Relaxed structures: YVO4

In YVO4, one Y atom in 4 was replaced by Sb or Te. All runs used one cell of 24 atoms, in which the atoms and the lattice relaxed.

Sb substituting for Y in YVO4 (I41/a), 1 in 4, relaxed in HSE06:
24
Lattice="-2.5378 2.513 5.6661 -2.5378 2.513 -5.6661 -5.0566 -5.0067 0" pbc="T T T"
O -3.83 1.862 -3.791
O -6.316 -1.817 -3.689
V -5.064 -2.5 -2.775
Y -7.602 0.013 -2.824
Sb -2.536 0.003 -2.486
O -5.819 -3.771 -1.865
O -4.309 -1.229 -1.865
O -5.805 1.235 -1.949
O -4.343 3.798 -1.949
O -6.812 -1.21 -0.945
O -3.268 1.171 -0.932
V -7.525 -2.491 -0.064
V -2.603 -2.509 -0.064
Y -5.107 0.066 0.02
Y -5.04 4.966 0.02
O -6.448 1.803 0.777
O -3.699 3.23 0.777
O -6.286 -3.169 0.874
O -3.843 -1.831 0.874
O -3.78 0.657 1.875
O -6.35 -0.67 1.977
V -2.536 0.003 2.806
O -5.854 -1.277 4.721
O -4.342 1.348 4.734

Sb substituting for Y in YVO4 (I41/a), 1 in 4, relaxed in PBEsol:
24
Lattice="-2.5127 2.4997 5.5997 -2.5127 2.4997 -5.5997 -5.0411 -5.0152 0" pbc="T T T"
O -6.305 -1.808 -3.685
O -3.774 1.798 -3.729
V -5.04 -2.513 -2.771
Y -7.553 -0.013 -2.797
Sb -2.519 -0.005 -2.589
O -5.796 -3.794 -1.864
O -4.284 -1.232 -1.864
O -5.779 1.211 -1.898
O -4.286 3.777 -1.898
O -6.773 -1.237 -0.939
O -3.256 1.175 -0.925
V -7.509 -2.519 -0.048
V -2.571 -2.507 -0.048
Y -5.063 0.026 0.015
Y -5.001 4.962 0.015
O -6.354 1.762 0.827
O -3.71 3.227 0.827
O -6.256 -3.225 0.888
O -3.824 -1.801 0.888
O -6.288 -0.719 1.915
O -3.777 0.691 1.871
V -2.519 -0.005 2.8
O -5.82 -1.289 4.661
O -4.295 1.314 4.675

Sb substituting for Y in YVO4 (I41/a), 1 in 4, relaxed in r2SCAN:
24
Lattice="-2.5376 2.5139 5.6513 -2.5376 2.5139 -5.6513 -5.0692 -5.0216 0" pbc="T T T"
O -3.825 1.836 -3.779
O -6.335 -1.814 -3.697
V -5.073 -2.511 -2.777
Y -7.611 0.003 -2.82
Sb -2.539 0 -2.513
O -5.839 -3.791 -1.865
O -4.308 -1.231 -1.865
O -5.821 1.23 -1.93
O -4.332 3.798 -1.93
O -6.814 -1.225 -0.949
O -3.277 1.172 -0.936
V -7.541 -2.51 -0.06
V -2.605 -2.512 -0.06
Y -5.112 0.056 0.023
Y -5.04 4.972 0.023
O -6.444 1.789 0.797
O -3.709 3.239 0.797
O -6.293 -3.205 0.882
O -3.854 -1.817 0.882
O -3.79 0.678 1.872
O -6.35 -0.694 1.955
V -2.539 0 2.808
O -5.871 -1.283 4.702
O -4.339 1.342 4.715

Sb substituting for Y in YVO4 (I41/a), 1 in 4, relaxed in r2SCAN+D3(BJ)-ATM:
24
Lattice="-2.5293 2.5073 5.629 -2.5293 2.5073 -5.629 -5.0585 -5.0144 0" pbc="T T T"
O -3.813 1.822 -3.761
O -6.321 -1.811 -3.688
V -5.061 -2.509 -2.769
Y -7.591 -0.001 -2.81
Sb -2.532 -0.001 -2.522
O -5.827 -3.788 -1.861
O -4.295 -1.23 -1.861
O -5.809 1.225 -1.917
O -4.314 3.786 -1.917
O -6.795 -1.229 -0.947
O -3.27 1.17 -0.935
V -7.526 -2.511 -0.058
V -2.596 -2.507 -0.058
Y -5.097 0.05 0.022
Y -5.026 4.962 0.022
O -6.42 1.78 0.804
O -3.702 3.231 0.804
O -6.279 -3.209 0.883
O -3.844 -1.809 0.883
O -6.331 -0.7 1.941
O -3.781 0.682 1.868
V -2.532 -0.001 2.802
O -5.857 -1.281 4.682
O -4.324 1.334 4.694

Te substituting for Y in YVO4 (I41/a), 1 in 4, spin-polarized, relaxed in HSE06:
24
Lattice="-2.524 2.5029 5.6236 -2.524 2.5029 -5.6236 -5.0895 -5.0472 0" pbc="T T T"
O -6.409 -1.835 -3.662
O -3.833 1.797 -3.746
V -5.079 -2.534 -2.783
Te -2.534 -0.01 -2.357
O -5.841 1.243 -1.907
O -4.275 3.742 -1.907
O -5.984 -3.886 -1.824
O -4.174 -1.182 -1.824
O -3.294 1.116 -0.951
O -6.746 -1.259 -0.949
V -7.485 -2.547 -0.112
V -2.674 -2.521 -0.112
Y -10.077 -0.096 0.053
Y -5.129 0.034 0.053
O -6.508 1.785 0.747
O -3.609 3.2 0.747
O -6.307 -3.237 0.866
O -3.851 -1.831 0.866
O -3.76 0.685 1.878
O -6.274 -0.73 1.961
Y -5.079 -2.534 2.81
V -2.534 -0.01 2.806
O -5.937 -1.306 4.674
O -4.299 1.366 4.672

Te substituting for Y in YVO4 (I41/a), 1 in 4, spin-polarized, relaxed in PBEsol:
24
Lattice="-2.5021 2.4903 5.5601 -2.5021 2.4903 -5.5601 -5.0652 -5.0419 0" pbc="T T T"
O -6.323 -1.817 -3.656
O -3.754 1.745 -3.68
V -5.019 2.475 -2.772
V -5.05 -2.536 -2.737
Te -2.517 -0.015 -2.467
O -5.806 1.219 -1.864
O -4.233 3.731 -1.864
O -5.901 -3.866 -1.844
O -4.199 -1.206 -1.844
O -6.715 -1.27 -0.944
O -3.262 1.104 -0.948
V -7.478 -2.561 -0.083
V -2.622 -2.511 -0.083
Y -10.016 -0.11 0.038
Y -5.088 0.018 0.038
O -6.382 1.758 0.795
O -3.656 3.192 0.795
O -6.264 -3.284 0.884
O -3.836 -1.789 0.884
O -6.279 -0.765 1.904
O -3.783 0.715 1.88
Y -5.05 -2.536 2.781
O -5.887 -1.312 4.617
O -4.275 1.355 4.612

Te substituting for Y in YVO4 (I41/a), 1 in 4, spin-polarized, relaxed in r2SCAN:
24
Lattice="-2.5286 2.505 5.6123 -2.5286 2.505 -5.6123 -5.1023 -5.055 0" pbc="T T T"
O -6.426 -1.827 -3.668
O -3.833 1.779 -3.74
V -5.091 -2.539 -2.785
Te -2.54 -0.011 -2.387
O -5.862 1.243 -1.891
O -4.275 3.745 -1.891
O -5.992 -3.889 -1.828
O -4.19 -1.189 -1.828
O -6.759 -1.265 -0.952
O -3.302 1.118 -0.955
V -7.509 -2.556 -0.105
V -2.673 -2.521 -0.105
Y -10.1 -0.098 0.052
Y -5.139 0.031 0.052
O -6.508 1.774 0.768
O -3.629 3.213 0.768
O -6.321 -3.262 0.877
O -3.862 -1.816 0.877
O -6.284 -0.746 1.944
O -3.775 0.703 1.872
Y -5.091 -2.539 2.804
V -2.54 -0.011 2.804
O -5.952 -1.307 4.66
O -4.306 1.365 4.657

Te substituting for Y in YVO4 (I41/a), 1 in 4, spin-polarized, relaxed in r2SCAN+D3(BJ)-ATM:
24
Lattice="-2.5221 2.4991 5.5903 -2.5221 2.4991 -5.5903 -5.0915 -5.0454 0" pbc="T T T"
O -6.414 -1.821 -3.658
O -3.823 1.768 -3.724
V -5.08 -2.535 -2.777
Te -2.534 -0.012 -2.392
O -5.851 1.241 -1.878
O -4.261 3.734 -1.878
O -5.977 -3.884 -1.825
O -4.182 -1.185 -1.825
O -3.295 1.116 -0.955
O -6.743 -1.266 -0.95
V -7.497 -2.553 -0.102
V -2.662 -2.516 -0.102
Y -10.078 -0.099 0.05
Y -5.125 0.028 0.05
O -6.487 1.766 0.775
O -3.625 3.208 0.775
O -6.309 -3.262 0.877
O -3.85 -1.807 0.877
O -6.268 -0.749 1.932
O -3.767 0.708 1.866
Y -5.08 -2.535 2.793
V -2.534 -0.012 2.796
O -5.939 -1.304 4.64
O -4.295 1.359 4.635
